Relaxed structures: Cd6Te5Se

In Cd6Te5Se, a fraction x of the Cd atoms was replaced by Zn. Every composition used one cell of 12 atoms with 6 of these sites, and the atoms and the lattice relaxed.

Cd6Te5Se (Cm), relaxed in HISS:
{"group": "Cm", "cell": {"a": 22.558, "b": 4.564, "c": 7.901, "beta": 96.67}, "sites": [["Cd", "2a", 0.0026, 0, 0.0137], ["Cd", "2a", 0.004, 0.5, 0.4893], ["Cd", "2a", 0.1595, 0, 0.387], ["Cd", "2a", 0.1672, 0.5, 0.8883], ["Cd", "2a", 0.3311, 0.5, 0.2795], ["Cd", "2a", 0.335, 0, 0.776], ["Se", "2a", 0.0407, 0, 0.3482], ["Te", "2a", 0.0418, 0.5, 0.8463], ["Te", "2a", 0.2052, 0.5, 0.2388], ["Te", "2a", 0.2087, 0, 0.732], ["Te", "2a", 0.3761, 0.5, 0.962], ["Te", "2a", 0.3776, 0, 0.4554]]}

Zn2Cd4Te5Se (Cm), relaxed in PBEsol:
{"group": "Cm", "cell": {"a": 21.917, "b": 4.437, "c": 7.689, "beta": 96.78}, "sites": [["Cd", "2a", 0.0059, 0.5, 0.4897], ["Cd", "2a", 0.1708, 0.5, 0.8888], ["Cd", "2a", 0.3282, 0.5, 0.2791], ["Cd", "2a", 0.4998, 0.5, 0.0154], ["Se", "2a", 0.047, 0, 0.3507], ["Te", "2a", 0.043, 0.5, 0.849], ["Te", "2a", 0.2, 0.5, 0.2516], ["Te", "2a", 0.2128, 0, 0.7181], ["Te", "2a", 0.3703, 0.5, 0.9473], ["Te", "2a", 0.3771, 0, 0.466], ["Zn", "2a", 0.1601, 0, 0.389], ["Zn", "2a", 0.3347, 0, 0.7717]]}

Zn2Cd4Te5Se (Cm), relaxed in r2SCAN:
{"group": "Cm", "cell": {"a": 22.128, "b": 4.476, "c": 7.766, "beta": 96.77}, "sites": [["Cd", "2a", 0.0003, 0, 0.9841], ["Cd", "2a", 0.1719, 0, 0.721], ["Cd", "2a", 0.3293, 0, 0.1112], ["Cd", "2a", 0.4939, 0, 0.51], ["Se", "2a", 0.4527, 0.5, 0.649], ["Te", "2a", 0.1228, 0.5, 0.5337], ["Te", "2a", 0.1298, 0, 0.0532], ["Te", "2a", 0.2872, 0.5, 0.2821], ["Te", "2a", 0.3001, 0, 0.7484], ["Te", "2a", 0.457, 0, 0.1508], ["Zn", "2a", 0.1655, 0.5, 0.229], ["Zn", "2a", 0.3399, 0.5, 0.6109]]}

Zn4Cd2Te5Se (Cm), relaxed in PBEsol:
{"group": "Cm", "cell": {"a": 21.514, "b": 4.325, "c": 7.507, "beta": 96.69}, "sites": [["Cd", "2a", 0.0022, 0, 0.0121], ["Cd", "2a", 0.1577, 0, 0.3892], ["Se", "2a", 0.0348, 0, 0.3628], ["Te", "2a", 0.0481, 0.5, 0.8335], ["Te", "2a", 0.2095, 0.5, 0.2278], ["Te", "2a", 0.2116, 0, 0.7439], ["Te", "2a", 0.3715, 0.5, 0.9575], ["Te", "2a", 0.376, 0, 0.4564], ["Zn", "2a", 0.0002, 0.5, 0.4932], ["Zn", "2a", 0.1705, 0.5, 0.8869], ["Zn", "2a", 0.3329, 0.5, 0.2788], ["Zn", "2a", 0.3344, 0, 0.7744]]}

Zn4Cd2Te5Se (Cm), relaxed in r2SCAN:
{"group": "Cm", "cell": {"a": 21.71, "b": 4.358, "c": 7.575, "beta": 96.72}, "sites": [["Cd", "2a", 0.0022, 0, 0.0122], ["Cd", "2a", 0.1577, 0, 0.3889], ["Se", "2a", 0.0347, 0, 0.363], ["Te", "2a", 0.0483, 0.5, 0.8332], ["Te", "2a", 0.2096, 0.5, 0.2271], ["Te", "2a", 0.2116, 0, 0.7438], ["Te", "2a", 0.3716, 0.5, 0.9577], ["Te", "2a", 0.376, 0, 0.457], ["Zn", "2a", 0.0001, 0.5, 0.4935], ["Zn", "2a", 0.1706, 0.5, 0.8868], ["Zn", "2a", 0.333, 0.5, 0.2786], ["Zn", "2a", 0.3342, 0, 0.7747]]}

Zn4Cd2Te5Se (Cm), relaxed in HISS:
{"group": "Cm", "cell": {"a": 21.658, "b": 4.345, "c": 7.565, "beta": 96.72}, "sites": [["Cd", "2a", 0.3418, 0.5, 0.611], ["Cd", "2a", 0.4979, 0.5, 0.9879], ["Se", "2a", 0.4646, 0.5, 0.6384], ["Te", "2a", 0.124, 0.5, 0.5427], ["Te", "2a", 0.1283, 0, 0.0418], ["Te", "2a", 0.2887, 0.5, 0.2567], ["Te", "2a", 0.2906, 0, 0.7727], ["Te", "2a", 0.4523, 0, 0.1662], ["Zn", "2a", 0.1658, 0.5, 0.2249], ["Zn", "2a", 0.1671, 0, 0.7209], ["Zn", "2a", 0.3298, 0, 0.1132], ["Zn", "2a", 0.4996, 0, 0.5071]]}

Zn5CdTe5Se (Cm), relaxed in PBEsol:
{"group": "Cm", "cell": {"a": 21.283, "b": 4.284, "c": 7.404, "beta": 96.59}, "sites": [["Cd", "2a", 0.1574, 0, 0.3877], ["Se", "2a", 0.0334, 0, 0.3459], ["Te", "2a", 0.0431, 0.5, 0.8467], ["Te", "2a", 0.2108, 0, 0.7464], ["Te", "2a", 0.2109, 0.5, 0.228], ["Te", "2a", 0.3761, 0, 0.4573], ["Te", "2a", 0.3776, 0.5, 0.9584], ["Zn", "2a", 0.0007, 0.5, 0.4915], ["Zn", "2a", 0.0026, 0, 0.0111], ["Zn", "2a", 0.167, 0.5, 0.8884], ["Zn", "2a", 0.3348, 0.5, 0.2764], ["Zn", "2a", 0.3351, 0, 0.7786]]}

Zn5CdTe5Se (Cm), relaxed in r2SCAN:
{"group": "Cm", "cell": {"a": 21.469, "b": 4.315, "c": 7.466, "beta": 96.6}, "sites": [["Cd", "2a", 0.1573, 0, 0.3876], ["Se", "2a", 0.0334, 0, 0.3456], ["Te", "2a", 0.0432, 0.5, 0.8467], ["Te", "2a", 0.2108, 0, 0.7465], ["Te", "2a", 0.2111, 0.5, 0.2277], ["Te", "2a", 0.3761, 0, 0.4576], ["Te", "2a", 0.3777, 0.5, 0.9587], ["Zn", "2a", 0.0004, 0.5, 0.4912], ["Zn", "2a", 0.0025, 0, 0.011], ["Zn", "2a", 0.1671, 0.5, 0.8887], ["Zn", "2a", 0.3348, 0.5, 0.2764], ["Zn", "2a", 0.3351, 0, 0.7789]]}

Zn6Te5Se (Cm), relaxed in HSE06:
{"group": "Cm", "cell": {"a": 21.233, "b": 4.293, "c": 7.424, "beta": 96.65}, "sites": [["Se", "2a", 0.0412, 0, 0.348], ["Te", "2a", 0.0421, 0.5, 0.8468], ["Te", "2a", 0.2053, 0.5, 0.2388], ["Te", "2a", 0.2083, 0, 0.7324], ["Te", "2a", 0.3762, 0.5, 0.9614], ["Te", "2a", 0.3774, 0, 0.4554], ["Zn", "2a", 0.0028, 0, 0.0147], ["Zn", "2a", 0.0039, 0.5, 0.4885], ["Zn", "2a", 0.1592, 0, 0.3864], ["Zn", "2a", 0.1671, 0.5, 0.8886], ["Zn", "2a", 0.3313, 0.5, 0.279], ["Zn", "2a", 0.3347, 0, 0.7763]]}

Zn6Te5Se (Cm), relaxed in HISS:
{"group": "Cm", "cell": {"a": 21.114, "b": 4.263, "c": 7.38, "beta": 96.66}, "sites": [["Se", "2a", 0.0412, 0, 0.3479], ["Te", "2a", 0.0421, 0.5, 0.8468], ["Te", "2a", 0.2053, 0.5, 0.2387], ["Te", "2a", 0.2083, 0, 0.7323], ["Te", "2a", 0.3762, 0.5, 0.9616], ["Te", "2a", 0.3774, 0, 0.4556], ["Zn", "2a", 0.0028, 0, 0.0149], ["Zn", "2a", 0.0039, 0.5, 0.4885], ["Zn", "2a", 0.1592, 0, 0.3864], ["Zn", "2a", 0.167, 0.5, 0.8886], ["Zn", "2a", 0.3313, 0.5, 0.279], ["Zn", "2a", 0.3346, 0, 0.7762]]}
